Relaxed structures: Fe5CoNi4

Films of Fe5CoNi4 with (110) faces were cut to different thicknesses. Each has the bulk's composition, and bare surfaces. The in-plane lattice was held at the bulk's, and all atoms relaxed.

The (110) surface of Fe5CoNi4 (P4/mmm), 3.5 Å film, spin-polarized, relaxed in r2SCAN:
20
Lattice="17.7664 0 0 0 3.5505 0 0 0 14.7484" pbc="T T F"
Fe 1.683 1.775 6.358
Fe 16.084 1.775 6.358
Co 0 0 6.533
Fe 5.218 1.775 6.526
Fe 8.883 1.775 6.488
Fe 12.549 1.775 6.526
Ni 3.374 0 6.583
Ni 7.079 0 6.595
Ni 10.687 0 6.595
Ni 14.392 0 6.583
Fe 5.218 0 8.222
Fe 12.549 0 8.222
Co 0 1.775 8.215
Ni 3.374 1.775 8.166
Ni 7.079 1.775 8.153
Ni 10.687 1.775 8.153
Ni 14.392 1.775 8.166
Fe 8.883 0 8.261
Fe 1.683 0 8.39
Fe 16.084 0 8.39

The (110) surface of Fe5CoNi4 (P4/mmm), 3.5 Å film, spin-polarized, relaxed in PBEsol:
20
Lattice="17.6357 0 0 0 3.4935 0 0 0 14.7484" pbc="T T F"
Co 0 0 6.462
Fe 1.646 1.747 6.488
Fe 5.229 1.747 6.542
Fe 8.818 1.747 6.538
Fe 12.407 1.747 6.542
Fe 15.989 1.747 6.488
Ni 3.422 0 6.58
Ni 7.02 0 6.58
Ni 10.615 0 6.58
Ni 14.214 0 6.58
Fe 5.229 0 8.206
Fe 8.818 0 8.211
Fe 12.407 0 8.206
Ni 3.422 1.747 8.169
Ni 7.02 1.747 8.168
Ni 10.615 1.747 8.168
Ni 14.214 1.747 8.169
Fe 1.646 0 8.261
Fe 15.989 0 8.261
Co 0 1.747 8.286

The (110) surface of Fe5CoNi4 (P4/mmm), 5.2 Å film, spin-polarized, relaxed in r2SCAN:
30
Lattice="17.7664 0 0 0 3.5505 0 0 0 16.4968" pbc="T T F"
Fe 1.663 1.775 6.24
Fe 16.104 1.775 6.24
Co 0 0 6.394
Fe 5.124 1.775 6.518
Fe 12.643 1.775 6.518
Ni 3.369 0 6.554
Ni 7.035 0 6.583
Ni 10.731 0 6.583
Ni 14.398 0 6.554
Fe 8.883 1.775 6.558
Fe 1.608 0 8.248
Fe 5.188 0 8.248
Fe 8.883 0 8.248
Fe 12.578 0 8.248
Fe 16.159 0 8.248
Co 0 1.775 8.248
Ni 3.289 1.775 8.248
Ni 7.02 1.775 8.248
Ni 10.747 1.775 8.248
Ni 14.477 1.775 8.248
Ni 3.369 0 9.943
Ni 7.035 0 9.914
Ni 10.731 0 9.914
Ni 14.398 0 9.943
Fe 8.883 1.775 9.939
Fe 5.124 1.775 9.979
Fe 12.643 1.775 9.979
Co 0 0 10.103
Fe 1.663 1.775 10.257
Fe 16.104 1.775 10.257

The (110) surface of Fe5CoNi4 (P4/mmm), 5.2 Å film, spin-polarized, relaxed in PBEsol:
30
Lattice="17.6357 0 0 0 3.4935 0 0 0 16.4968" pbc="T T F"
Co 0 0 6.464
Fe 1.685 1.747 6.51
Fe 5.266 1.747 6.536
Fe 8.818 1.747 6.524
Fe 12.369 1.747 6.536
Fe 15.95 1.747 6.51
Ni 3.494 0 6.562
Ni 7.047 0 6.57
Ni 10.589 0 6.57
Ni 14.142 0 6.562
Fe 1.737 0 8.248
Fe 5.272 0 8.248
Fe 8.818 0 8.248
Fe 12.363 0 8.248
Fe 15.899 0 8.248
Co 0 1.747 8.248
Ni 3.495 1.747 8.248
Ni 7.048 1.747 8.248
Ni 10.588 1.747 8.248
Ni 14.14 1.747 8.248
Ni 3.494 0 9.935
Ni 7.047 0 9.927
Ni 10.589 0 9.927
Ni 14.142 0 9.935
Co 0 0 10.033
Fe 1.685 1.747 9.987
Fe 5.266 1.747 9.961
Fe 8.818 1.747 9.973
Fe 12.369 1.747 9.961
Fe 15.95 1.747 9.987

The (110) surface of Fe5CoNi4 (P4/mmm), 7.0 Å film, spin-polarized, relaxed in r2SCAN:
40
Lattice="17.7664 0 0 0 3.5505 0 0 0 18.2452" pbc="T T F"
Fe 1.736 1.775 6.226
Fe 16.03 1.775 6.226
Co 0 0 6.28
Ni 3.42 0 6.539
Ni 14.347 0 6.539
Fe 5.155 1.775 6.503
Fe 12.612 1.775 6.503
Ni 7.062 0 6.593
Ni 10.704 0 6.593
Fe 8.883 1.775 6.561
Co 0 1.775 8.122
Fe 1.633 0 8.171
Fe 5.221 0 8.246
Fe 12.545 0 8.246
Fe 16.133 0 8.171
Ni 3.368 1.775 8.247
Ni 7.039 1.775 8.247
Ni 10.727 1.775 8.247
Ni 14.398 1.775 8.247
Fe 8.883 0 8.266
Ni 3.368 0 9.998
Ni 7.039 0 9.999
Ni 10.727 0 9.999
Ni 14.398 0 9.998
Fe 5.221 1.775 10
Fe 8.883 1.775 9.979
Fe 12.545 1.775 10
Co 0 0 10.123
Fe 1.633 1.775 10.074
Fe 16.133 1.775 10.074
Fe 5.155 0 11.743
Fe 8.883 0 11.684
Fe 12.612 0 11.743
Ni 3.42 1.775 11.706
Ni 7.062 1.775 11.652
Ni 10.704 1.775 11.652
Ni 14.347 1.775 11.706
Fe 1.736 0 12.019
Fe 16.03 0 12.019
Co 0 1.775 11.966

The (110) surface of Fe5CoNi4 (P4/mmm), 7.0 Å film, spin-polarized, relaxed in PBEsol:
40
Lattice="17.6357 0 0 0 3.4935 0 0 0 18.2452" pbc="T T F"
Co 0 0 6.465
Fe 1.689 1.747 6.499
Fe 5.277 1.747 6.511
Fe 8.818 1.747 6.512
Fe 12.359 1.747 6.511
Fe 15.947 1.747 6.499
Ni 3.493 0 6.559
Ni 7.048 0 6.566
Ni 10.588 0 6.566
Ni 14.143 0 6.559
Fe 1.748 0 8.248
Fe 5.278 0 8.233
Fe 8.818 0 8.239
Fe 12.358 0 8.233
Fe 15.887 0 8.248
Co 0 1.747 8.25
Ni 3.508 1.747 8.242
Ni 7.045 1.747 8.248
Ni 10.591 1.747 8.248
Ni 14.128 1.747 8.242
Co 0 0 9.996
Ni 3.508 0 10.004
Ni 7.045 0 9.997
Ni 10.591 0 9.997
Ni 14.128 0 10.004
Fe 1.748 1.747 9.997
Fe 5.278 1.747 10.012
Fe 8.818 1.747 10.007
Fe 12.358 1.747 10.012
Fe 15.887 1.747 9.997
Fe 1.689 0 11.746
Fe 5.277 0 11.734
Fe 8.818 0 11.733
Fe 12.359 0 11.734
Fe 15.947 0 11.746
Ni 3.493 1.747 11.686
Ni 7.048 1.747 11.679
Ni 10.588 1.747 11.679
Ni 14.143 1.747 11.686
Co 0 1.747 11.781
